Relaxed structures: CuCrO4

One point defect at a time was put into CuCrO4: O vacancy (site 2 of 2); Cu vacancy. The perfect cell has 36 atoms. Its lattice was held, and the atoms relaxed.

CuCrO4 (C2/c), relaxed in PBEsol:
{"group": "C2/c", "cell": {"a": 7.587, "b": 6.538, "c": 7.728, "beta": 98.24}, "sites": [["Cr", "4e", 0, 0.0596, 0.25], ["Cu", "4c", 0.25, 0.25, 0], ["O", "8f", 0.0345, 0.2042, 0.0817], ["O", "8f", 0.1794, 0.0824, 0.8071]]}

A neutral O vacancy (site 2 of 2) in CuCrO4 (C2/c), 36-atom cell, spin-polarized, relaxed in PBEsol:
35
Lattice="-7.5854 0 0.1295 0.9772 0 -7.6662 3.7927 -9.8065 -0.0647" pbc="T T T"
Cu 2.682 -4.921 -7.652
Cu -0.551 -8.315 -7.494
O -2.177 -9.231 -7.369
O 0.911 -5.072 -7.063
O -2.769 -2.021 -6.891
O -0.673 -0.417 -6.453
O -0.441 -7.161 -6.017
O -4.535 -3.855 -6.038
Cr -3.048 -9.633 -5.845
Cr 0.707 -6.025 -5.712
Cr -3.208 -2.962 -5.61
O 2.171 -6.729 -5.42
O -1.929 -3.935 -5.192
O -3.303 -8.331 -4.907
O -6.056 -0.979 -4.944
O 0.214 -5.126 -4.396
O -3.608 -2.014 -4.325
Cu 2.821 -7.704 -3.966
Cu -1.542 -5.093 -3.799
Cu -5.196 -1.63 -3.4
O 1.085 -7.877 -3.267
O -3.239 -4.953 -3.059
O -1.141 -6.432 -2.583
O -3.908 -8.19 -2.227
O -4.956 -3.037 -2.181
Cr 0.291 -7.086 -2.054
O -6.077 -0.528 -2.127
Cr -3.667 -3.971 -1.768
O 1.305 -5.907 -1.502
Cr -3.511 -9.564 -1.444
O -2.388 -3.018 -1.381
O -1.025 -0.727 -1.395
O -0.05 -8.186 -0.864
O -4.102 -4.865 -0.432
Cu -2.205 -1.56 -0.187

A neutral Cu vacancy in CuCrO4 (C2/c), 36-atom cell, relaxed in PBEsol:
{"group": "P-1", "cell": {"a": 7.587, "b": 7.728, "c": 10.515, "alpha": 87.04, "beta": 68.85, "gamma": 81.76}, "sites": [["Cr", "2i", 0.1315, 0.2708, 0.2181], ["Cr", "2i", 0.1839, 0.7485, 0.135], ["Cr", "2i", 0.4744, 0.2546, 0.5407], ["Cu", "1c", 0, 0.5, 0], ["Cu", "2i", 0.1658, 0.9962, 0.6605], ["Cu", "2i", 0.3329, 0.5067, 0.3343], ["O", "2i", 0.0134, 0.6679, 0.8691], ["O", "2i", 0.0372, 0.1982, 0.7537], ["O", "2i", 0.0597, 0.0925, 0.3094], ["O", "2i", 0.1193, 0.4382, 0.3204], ["O", "2i", 0.19, 0.5819, 0.0363], ["O", "2i", 0.2517, 0.9107, 0.0433], ["O", "2i", 0.2995, 0.8014, 0.5545], ["O", "2i", 0.3384, 0.6899, 0.2167], ["O", "2i", 0.3418, 0.3155, 0.4468], ["O", "2i", 0.3452, 0.2265, 0.1215], ["O", "2i", 0.3936, 0.0825, 0.6317], ["O", "2i", 0.4607, 0.4219, 0.639]]}
